Computed properties of CoFe3 (C2/m)

This crystal was modelled from MnFe3 (R-3m; itself made from Fe by substitution) by replacing Mn by Co.

Method
The geometry is from PBE (VASP, 500 eV cutoff) under symmetry constraints. Values from the machine-learned potential MACE-MPA-0 follow a separate relaxation.

Computing times, on virtual CPUs of a shared server
Method | k-points | One run
PBE (VASP) | 16×9×5 | 3.4 min on 8 CPUs
MACE-MPA-0 | n/a | under 1 s on 1 CPU
One run is the wall time to compute the 8-atom cell from scratch, at fixed geometry with those k-points, plus any analysis of its bands, orbitals and charges, which differs between methods.

The density of states is a broadened average over interpolated bands, and can be 20% or more from the value at the Fermi level itself. Bulk CoFe3 was computed with one antiparallel order, which can lower its symmetry. At its relaxed geometry under PBE, the parallel order ends within 15 meV per magnetic atom, so the true order is left open.

Properties
Method | Formation energy (eV/atom) | Volume per atom (Å³) | Density of states within 0.4 eV of E_F (states/eV per atom)
PBE | 0.128 | 10.63 | 1.59
MACE-MPA-0 | 0.091 | 11.81 | n/a

It has no band gap in PBE, and the states at the Fermi level are mainly Fe d and Co d.

Experiment
A sample of this composition has been made, with a cell that fits Im-3m (Lee et al., 2017).

Stability
At 0 K, MACE-MPA-0 finds it unstable against strain. In PBE it is unstable against its elements.

Structure
data_CoFe3
_symmetry_space_group_name_H-M 'C2/m'
_symmetry_Int_Tables_number 12
_cell_length_a 4.347
_cell_length_b 2.435
_cell_length_c 8.105
_cell_angle_alpha 90
_cell_angle_beta 97.71
_cell_angle_gamma 90
loop_
_atom_site_label
_atom_site_fract_x
_atom_site_fract_y
_atom_site_fract_z
Co1 0 0 0
Fe1 0.7489 0 0.2503
Fe2 0 0.5 0.5